Relaxed structures: LuNi5

In LuNi5, every Lu atom was replaced by Sc, Y or La. Each began in the structure of LuNi5, and the atoms and the lattice relaxed within its symmetry.

ScNi5 (P6/mmm), spin-polarized, relaxed in PBEsol (VASP):
{"group": "P6/mmm", "cell": {"a": 4.676, "c": 3.907}, "sites": [["Ni", "2c", "1/3", "2/3", 0], ["Ni", "3g", 0, 0.5, 0.5], ["Sc", "1a", 0, 0, 0]]}

LaNi5 (P6/mmm), held on the lattice of LuNi5, spin-polarized, relaxed in PBEsol (VASP):
{"group": "P6/mmm", "cell": {"a": 4.76, "c": 3.898}, "sites": [["La", "1a", 0, 0, 0], ["Ni", "2c", "1/3", "2/3", 0], ["Ni", "3g", 0, 0.5, 0.5]]}
